Relaxed structures: Ti4GeC3

In Ti4GeC3, one Ge atom in 4 was replaced by P, As or Sb. All runs used one cell of 32 atoms, in which the atoms and the lattice relaxed.

Ti4GeC3 (P-43m), relaxed in LDA (GPAW):
{"group": "P-43m", "cell": {"a": 4.882}, "sites": [["C", "3d", 0, 0, 0.5], ["Ge", "1b", 0.5, 0.5, 0.5], ["Ti", "4e", 0.2158, 0.2158, 0.7842]]}

P substituting for Ge in Ti4GeC3 (P-43m), 1 in 4, relaxed in PBE (Quantum ESPRESSO):
{"group": "I-43m", "cell": {"a": 9.929}, "sites": [["C", "24g", 0.0007, 0.2487, 0.2487], ["Ge", "6b", 0, 0, 0.5], ["P", "2a", 0, 0, 0], ["Ti", "8c", 0.138, 0.138, 0.138], ["Ti", "24g", 0.1422, 0.357, 0.357]]}

P substituting for Ge in Ti4GeC3 (P-43m), 1 in 4, relaxed in LDA (GPAW):
{"group": "I-43m", "cell": {"a": 9.742}, "sites": [["C", "24g", 0.0007, 0.2489, 0.7511], ["Ge", "6b", 0, 0, 0.5], ["P", "2a", 0, 0, 0], ["Ti", "8c", 0.1381, 0.1381, 0.8619], ["Ti", "24g", 0.1421, 0.3572, 0.6428]]}

As substituting for Ge in Ti4GeC3 (P-43m), 1 in 4, relaxed in PBE (Quantum ESPRESSO):
{"group": "I-43m", "cell": {"a": 9.954}, "sites": [["As", "2a", 0, 0, 0], ["C", "24g", 0.0009, 0.2496, 0.2496], ["Ge", "6b", 0, 0, 0.5], ["Ti", "8c", 0.1413, 0.1413, 0.1413], ["Ti", "24g", 0.1424, 0.1424, 0.6424]]}

As substituting for Ge in Ti4GeC3 (P-43m), 1 in 4, relaxed in LDA (GPAW):
{"group": "I-43m", "cell": {"a": 9.764}, "sites": [["As", "2a", 0, 0, 0], ["C", "24g", 0.0008, 0.2496, 0.7504], ["Ge", "6b", 0, 0, 0.5], ["Ti", "8c", 0.1412, 0.1412, 0.8588], ["Ti", "24g", 0.1422, 0.1422, 0.3577]]}

Sb substituting for Ge in Ti4GeC3 (P-43m), 1 in 4, relaxed in PBE (Quantum ESPRESSO):
{"group": "I-43m", "cell": {"a": 10.007}, "sites": [["C", "24g", 0.0009, 0.251, 0.251], ["Ge", "6b", 0, 0, 0.5], ["Sb", "2a", 0, 0, 0], ["Ti", "8c", 0.1488, 0.1488, 0.1488], ["Ti", "24g", 0.1408, 0.1408, 0.643]]}

Sb substituting for Ge in Ti4GeC3 (P-43m), 1 in 4, relaxed in LDA (GPAW):
{"group": "I-43m", "cell": {"a": 9.814}, "sites": [["C", "24g", 0.0007, 0.2511, 0.7489], ["Ge", "6b", 0, 0, 0.5], ["Sb", "2a", 0, 0, 0], ["Ti", "8c", 0.1488, 0.1488, 0.8512], ["Ti", "24g", 0.1405, 0.1405, 0.3572]]}
